NbRuNiAl (I-4m2)

The starting structure is that of NbAl3 (I4/mmm), with 1/3 of the Al replaced by Ni and 1/3 of the Al replaced by Ru in one ordered arrangement.

Method
We optimised the atoms and lattice with plane-wave r2SCAN in our DFT code, keeping the symmetry. For comparison we relaxed it with the hybrid HSE06 (our DFT code), PBEsol (our DFT code) and the hybrid HSE03+SOC (our DFT code).

Computing times, on virtual CPUs of a shared AMD EPYC server
Method | k-points | One run
r2SCAN (our DFT code) | 12×12×12 | 72 s on 1 CPU
r2SCAN (VASP) | 12×12×12 | not given
PBEsol (our DFT code) | 12×12×12 | 36 s on 1 CPU
MVS (VASP) | 12×12×12 | not given
rSCAN (GPAW) | 12×12×12 | not given
HSE03+SOC (our DFT code) | 10×10×10 | 1.8 min on 16 CPUs
HSE06 (our DFT code) | 10×10×10 | 39 s on 6 CPUs
One run is the wall time to compute the 4-atom cell from scratch, at fixed geometry with those k-points, plus any analysis of its bands, orbitals and charges, which differs between methods.

The properties listed below are for a state with no moment on Ni. The Fermi velocity is from interpolated bands, which at times puts it 10 to 20% too low. HSE06 tends to make a metal's bands too wide and its moments too large, so a GGA is often nearer to measurement. HSE03+SOC tends to make a metal's bands too wide and its moments too large, so a GGA is often nearer to measurement. HSE03 is the screened hybrid HSE with about the range that was first printed for it, which is shorter than HSE06's. The density of states is a broadened average over interpolated bands, and can be 20% or more from the value at the Fermi level itself.

Properties
Formation energy (eV/atom): r2SCAN gives −0.486, HSE06 gives −0.581, PBEsol gives −0.439
Volume per atom (Å³): r2SCAN gives 14.00, HSE06 gives 13.86, PBEsol gives 13.81, HSE03+SOC gives 13.89
Bulk modulus (GPa): HSE06 gives 222, PBEsol gives 217
Density of states at E_F (states/eV per atom): r2SCAN gives 0.61, HSE06 gives 0.11, PBEsol gives 0.67, HSE03+SOC gives 0.20
Shear modulus (GPa): HSE06 gives 87, PBEsol gives 67
Debye temperature from elasticity (K): HSE06 gives 449, PBEsol gives 393
Highest phonon at Γ (cm⁻¹): r2SCAN gives 339, HSE06 gives 342, PBEsol gives 340, HSE03+SOC gives 340
Mean Fermi velocity (10⁵ m/s): r2SCAN gives 2.5, PBEsol gives 2.3, HSE03+SOC gives 2.6

It has no band gap in r2SCAN, and the states at the Fermi level are mainly Nb d and Ni d. It has none in HSE03+SOC or HSE06 either.

Stability
At 0 K, r2SCAN finds no imaginary vibration at the zone centre.

Structure
The crystal is tetragonal (I-4m2). Its primitive cell in fractional coordinates:
a, b, c = 4.02, 4.02, 4.481 Å; α, β, γ = 116.65°, 63.35°, 90°
Al 0.5 0.5 0
Ni 0.25 0.25 0.5
Nb 0 0 0
Ru 0.75 0.75 0.5